Tetragonal Sc6AlGaO from first principles

Sc6AlGaO was derived from Sc6Ga2O (Fm-3m) by replacing 50% of the Ga by Al in an ordered pattern, then rearranging the Al and Ga atoms into a pattern of space group P42/mmc.

Method
r2SCAN: meta-GGA DFT (our DFT code), gave the structure
HSE06: hybrid DFT (our DFT code), at the r2SCAN geometry
PBEsol: plane-wave DFT (our DFT code), relaxed for itself

Computing times, on virtual CPUs of a shared AMD EPYC server
Method | k-points | One run
r2SCAN (our DFT code) | 5×5×4 | 87 s on 1 CPU
r2SCAN (VASP) | 5×5×4 | not given
PBEsol (our DFT code) | 5×5×4 | 44 s on 1 CPU
OFR2 (VASP) | 5×5×4 | not given
SCAN (VASP) | 5×5×4 | not given
HSE06 (our DFT code) | 5×5×4 | 68 s on 8 CPUs
HSE03+SOC (our DFT code) | 5×5×4 | 4.8 min on 16 CPUs
One run is the wall time to compute the 18-atom cell from scratch, at fixed geometry with those k-points, plus any analysis of its bands, orbitals and charges, which differs between methods.

HSE06 tends to make a metal's bands too wide and its moments too large, so a GGA is often nearer to measurement. The density of states is a broadened average over interpolated bands, and can be 20% or more from the value at the Fermi level itself. The k-mesh alone can make changes of about 3% in the density of states, so its trend here is hardly resolved.

Structure
The crystal is tetragonal (P42/mmc). Its primitive cell in extended XYZ format, in Å:
18
Lattice="0 -4.3941 -4.3941 0 -4.3941 4.3941 -8.7832 0 0" pbc="T T T"
O 0 0 0
O -4.392 -4.394 0
Sc -6.602 0 0
Sc -2.211 -4.394 0
Sc -2.181 0 0
Sc -6.572 -4.394 0
Sc -4.392 -2.212 -0.002
Sc 0 -6.606 0.002
Sc -4.392 -6.576 0.002
Sc 0 -2.182 -0.002
Sc -4.392 -4.396 2.182
Sc 0 -4.393 -2.212
Sc -4.392 -4.393 -2.182
Sc 0 -4.396 2.212
Al -6.587 -2.197 -2.197
Al -2.196 -2.197 -2.197
Ga -2.196 -2.197 2.197
Ga -6.587 -2.197 2.197

Properties
Method | Formation energy (eV/atom) | Volume per atom (Å³) | Bulk modulus (GPa) | Density of states within 0.4 eV of E_F (states/eV per atom)
r2SCAN | −1.019 | 18.84 | n/a | 0.97
HSE06 | n/a | n/a | n/a | 0.81
PBEsol | −0.988 | 18.31 | 86 | 0.96

It has no band gap in r2SCAN, and the states at the Fermi level are mainly Sc d. It has none in HSE06 or HSE03+SOC either. The machine-learned potential SevenNet-0 disagrees on the bulk modulus, giving 109 GPa.

Stability
At 0 K, PBEsol finds no imaginary vibration at the zone centre.